Relaxed structures: Ba2Pt6GeAs

Films of Ba2Pt6GeAs with (11-20) faces were cut to different thicknesses. Each has the bulk's composition, and bare surfaces. Indices refer to the conventional cell of the ordered crystal (R-3m). The in-plane lattice was held at the bulk's, and all atoms relaxed.

Ba2Pt6GeAs (R-3m), relaxed in PBEsol:
{"group": "R-3m", "cell": {"a": 6.683, "c": 16.523}, "sites": [["As", "3b", 0, 0, 0.5], ["Ba", "6c", 0, 0, 0.2901], ["Ge", "3a", 0, 0, 0], ["Pt", "18h", 0.0633, 0.5317, 0.7842]]}

The (11-20) surface of Ba2Pt6GeAs (R-3m), 6.7 Å film, relaxed in r2SCAN:
20
Lattice="9.545 -0.0302 0 -0.0809 6.785 0 0 0 19.0482" pbc="T T F"
Pt 5.16 1.207 6.724
Pt 4.304 5.548 6.724
As -0.04 3.392 7.694
Ba 2.113 0.593 7.813
Ba 7.351 6.162 7.813
Ge 4.732 3.377 7.88
Pt 7.102 2.786 7.996
Pt 2.362 3.969 7.996
Pt 5.21 1.338 9.353
Pt 4.254 5.417 9.353
Pt 9.067 2.009 9.695
Pt 0.397 4.746 9.695
Pt 7.175 0.561 11.053
Pt 2.289 6.194 11.053
Ge 0 0 11.168
Ba 2.619 2.785 11.235
Ba 6.845 3.97 11.235
As 4.773 -0.015 11.354
Pt 9.117 2.141 12.324
Pt 0.347 4.614 12.324

The (11-20) surface of Ba2Pt6GeAs (R-3m), 6.7 Å film, relaxed in PBEsol:
20
Lattice="9.4808 0 0 -0.0591 6.7246 0 0 0 19.0482" pbc="T T F"
Pt 5.143 1.205 6.732
Pt 4.278 5.519 6.732
As -0.03 3.362 7.686
Ba 2.113 0.598 7.855
Ge 4.711 3.362 7.873
Ba 7.309 6.127 7.855
Pt 7.073 2.761 7.998
Pt 2.349 3.963 7.998
Pt 5.173 1.338 9.352
Pt 4.249 5.387 9.352
Pt 9.019 2.024 9.696
Pt 0.403 4.7 9.696
Pt 7.119 0.601 11.051
Pt 2.303 6.123 11.051
Ge 0 0 11.175
Ba 2.598 2.765 11.193
Ba 6.824 3.96 11.193
As 4.74 0 11.362
Pt 9.048 2.157 12.316
Pt 0.373 4.567 12.316

The (11-20) surface of Ba2Pt6GeAs (R-3m), 10.0 Å film, relaxed in r2SCAN:
30
Lattice="9.545 -0.0302 0 -0.0809 6.785 0 0 0 22.3897" pbc="T T F"
Pt 5.149 1.217 6.623
Pt 4.315 5.538 6.623
Ge 4.732 3.377 7.735
Ba 2.134 0.594 7.797
As -0.04 3.392 7.807
Ba 7.331 6.161 7.797
Pt 7.128 2.793 7.989
Pt 2.336 3.962 7.989
Pt 5.248 1.343 9.247
Pt 4.216 5.411 9.247
Pt 9.069 1.99 9.812
Pt 0.395 4.765 9.812
Ge 0 0 11.195
As 4.773 -0.015 11.195
Pt 7.153 0.628 11.195
Ba 2.715 2.863 11.195
Ba 6.749 3.892 11.195
Pt 2.311 6.127 11.195
Pt 9.069 1.99 12.578
Pt 0.395 4.765 12.578
Pt 5.248 1.343 13.142
Pt 4.216 5.411 13.142
Pt 7.128 2.793 14.401
Pt 2.336 3.962 14.401
Ba 2.134 0.594 14.593
As -0.04 3.392 14.582
Ba 7.331 6.161 14.593
Ge 4.732 3.377 14.655
Pt 5.149 1.217 15.767
Pt 4.315 5.538 15.767

The (11-20) surface of Ba2Pt6GeAs (R-3m), 10.0 Å film, relaxed in PBEsol:
30
Lattice="9.4808 0 0 -0.0591 6.7246 0 0 0 22.3897" pbc="T T F"
Pt 5.143 1.212 6.639
Pt 4.278 5.513 6.639
Ge 4.711 3.362 7.746
Ba 2.136 0.613 7.848
As -0.03 3.362 7.798
Ba 7.286 6.111 7.848
Pt 7.1 2.766 7.999
Pt 2.322 3.958 7.999
Pt 5.222 1.343 9.255
Pt 4.199 5.382 9.255
Pt 9.013 2.023 9.824
Pt 0.408 4.701 9.824
Ge 0 0 11.195
As 4.74 0 11.195
Pt 7.104 0.667 11.195
Ba 2.716 2.85 11.195
Ba 6.706 3.874 11.195
Pt 2.318 6.058 11.195
Pt 9.013 2.023 12.566
Pt 0.408 4.701 12.566
Pt 5.222 1.343 13.134
Pt 4.199 5.382 13.134
Pt 7.1 2.766 14.391
Pt 2.322 3.958 14.391
Ba 2.136 0.613 14.542
Ba 7.286 6.111 14.542
As -0.03 3.362 14.592
Ge 4.711 3.362 14.643
Pt 5.143 1.212 15.751
Pt 4.278 5.513 15.751

The (11-20) surface of Ba2Pt6GeAs (R-3m), 13.4 Å film, relaxed in r2SCAN:
40
Lattice="9.545 -0.0302 0 -0.0809 6.785 0 0 0 25.7311" pbc="T T F"
Pt 5.145 1.219 6.661
Pt 4.319 5.536 6.661
Ba 2.138 0.597 7.791
As -0.04 3.392 7.755
Ge 4.732 3.377 7.786
Ba 7.326 6.158 7.791
Pt 7.126 2.784 7.978
Pt 2.338 3.971 7.978
Pt 5.241 1.353 9.292
Pt 4.223 5.402 9.292
Pt 9.082 1.981 9.751
Pt 0.382 4.774 9.751
Ge 0 0 11.122
As 4.773 -0.015 11.243
Pt 7.153 0.603 11.199
Ba 2.724 2.869 11.189
Ba 6.74 3.886 11.189
Pt 2.311 6.152 11.199
Pt 9.055 2.019 12.495
Pt 0.409 4.735 12.495
Pt 5.222 1.328 13.236
Pt 4.242 5.427 13.236
Ba 2.008 0.508 14.542
Pt 7.124 2.744 14.533
As -0.04 3.392 14.489
Pt 2.34 4.01 14.533
Ba 7.456 6.246 14.542
Ge 4.732 3.377 14.61
Pt 5.195 1.367 15.98
Pt 4.269 5.388 15.98
Pt 9.036 1.994 16.439
Pt 0.428 4.761 16.439
Pt 7.151 0.563 17.753
Pt 2.313 6.191 17.753
Ge 0 0 17.945
Ba 2.594 2.78 17.94
Ba 6.87 3.974 17.94
As 4.773 -0.015 17.976
Pt 9.132 2.129 19.07
Pt 0.332 4.626 19.07

The (11-20) surface of Ba2Pt6GeAs (R-3m), 13.4 Å film, relaxed in PBEsol:
40
Lattice="9.4808 0 0 -0.0591 6.7246 0 0 0 25.7311" pbc="T T F"
Pt 5.139 1.212 6.683
Pt 4.283 5.513 6.683
As -0.03 3.362 7.753
Ge 4.711 3.362 7.801
Ba 2.136 0.614 7.851
Ba 7.285 6.111 7.851
Pt 7.098 2.761 8
Pt 2.324 3.964 8
Pt 5.215 1.352 9.302
Pt 4.207 5.372 9.302
Pt 9.026 2.018 9.78
Pt 0.396 4.707 9.78
Ge 0 0 11.136
As 4.74 0 11.242
Pt 7.099 0.646 11.205
Ba 2.722 2.845 11.201
Ba 6.7 3.879 11.201
Pt 2.322 6.078 11.205
Pt 8.983 2.045 12.501
Pt 0.439 4.68 12.501
Pt 5.209 1.317 13.23
Pt 4.213 5.407 13.23
Ba 1.989 0.517 14.531
Pt 7.092 2.716 14.526
As -0.03 3.362 14.489
Pt 2.329 4.009 14.526
Ba 7.433 6.208 14.531
Ge 4.711 3.362 14.595
Pt 5.166 1.344 15.951
Pt 4.256 5.38 15.951
Pt 8.977 2.01 16.429
Pt 0.445 4.715 16.429
Pt 7.094 0.601 17.731
Pt 2.328 6.123 17.731
Ge 0 0 17.93
Ba 2.574 2.748 17.88
Ba 6.847 3.976 17.88
As 4.74 0 17.978
Pt 9.053 2.151 19.048
Pt 0.369 4.574 19.048
